Relaxed structures: Ba3WO6

In Ba3WO6, every O atom was replaced by S or Se. Each began in the structure of Ba3WO6, and the atoms and the lattice relaxed within its symmetry.

Ba3WO6 (Fm-3m), unstable to distortion according to a learned potential, relaxed in r2SCAN (VASP):
{"group": "Fm-3m", "cell": {"a": 8.86}, "sites": [["Ba", "4b", 0, 0, 0.5], ["Ba", "8c", 0.25, 0.25, 0.25], ["O", "24e", 0, 0, 0.2174], ["W", "4a", 0, 0, 0]]}

Ba3WO6 (Fm-3m), unstable to distortion according to a learned potential, relaxed in vdW-DF (SIESTA):
{"group": "Fm-3m", "cell": {"a": 9.032}, "sites": [["Ba", "4b", 0, 0, 0.5], ["Ba", "8c", 0.25, 0.25, 0.25], ["O", "24e", 0, 0, 0.2168], ["W", "4a", 0, 0, 0]]}

Ba3WS6 (Fm-3m), unstable to distortion according to a learned potential, relaxed in r2SCAN (VASP):
{"group": "Fm-3m", "cell": {"a": 10.513}, "sites": [["Ba", "4b", 0, 0, 0.5], ["Ba", "8c", 0.25, 0.25, 0.25], ["S", "24e", 0, 0, 0.2249], ["W", "4a", 0, 0, 0]]}

Ba3WS6 (Fm-3m), unstable to distortion according to a learned potential, relaxed in PBEsol (VASP):
{"group": "Fm-3m", "cell": {"a": 10.389}, "sites": [["Ba", "4b", 0, 0, 0.5], ["Ba", "8c", 0.25, 0.25, 0.25], ["S", "24e", 0, 0, 0.2262], ["W", "4a", 0, 0, 0]]}

Ba3WS6 (Fm-3m), unstable to distortion according to a learned potential, relaxed in vdW-DF (SIESTA):
{"group": "Fm-3m", "cell": {"a": 10.699}, "sites": [["Ba", "4b", 0, 0, 0.5], ["Ba", "8c", 0.25, 0.25, 0.25], ["S", "24e", 0, 0, 0.2247], ["W", "4a", 0, 0, 0]]}

Ba3WSe6 (Fm-3m), unstable to distortion according to a learned potential, relaxed in r2SCAN (VASP):
{"group": "Fm-3m", "cell": {"a": 10.966}, "sites": [["Ba", "4b", 0, 0, 0.5], ["Ba", "8c", 0.25, 0.25, 0.25], ["Se", "24e", 0, 0, 0.2271], ["W", "4a", 0, 0, 0]]}

Ba3WSe6 (Fm-3m), unstable to distortion according to a learned potential, relaxed in PBEsol (VASP):
{"group": "Fm-3m", "cell": {"a": 10.828}, "sites": [["Ba", "4b", 0, 0, 0.5], ["Ba", "8c", 0.25, 0.25, 0.25], ["Se", "24e", 0, 0, 0.2285], ["W", "4a", 0, 0, 0]]}

Ba3WSe6 (Fm-3m), unstable to distortion according to a learned potential, relaxed in vdW-DF (SIESTA):
{"group": "Fm-3m", "cell": {"a": 11.217}, "sites": [["Ba", "4b", 0, 0, 0.5], ["Ba", "8c", 0.25, 0.25, 0.25], ["Se", "24e", 0, 0, 0.2273], ["W", "4a", 0, 0, 0]]}
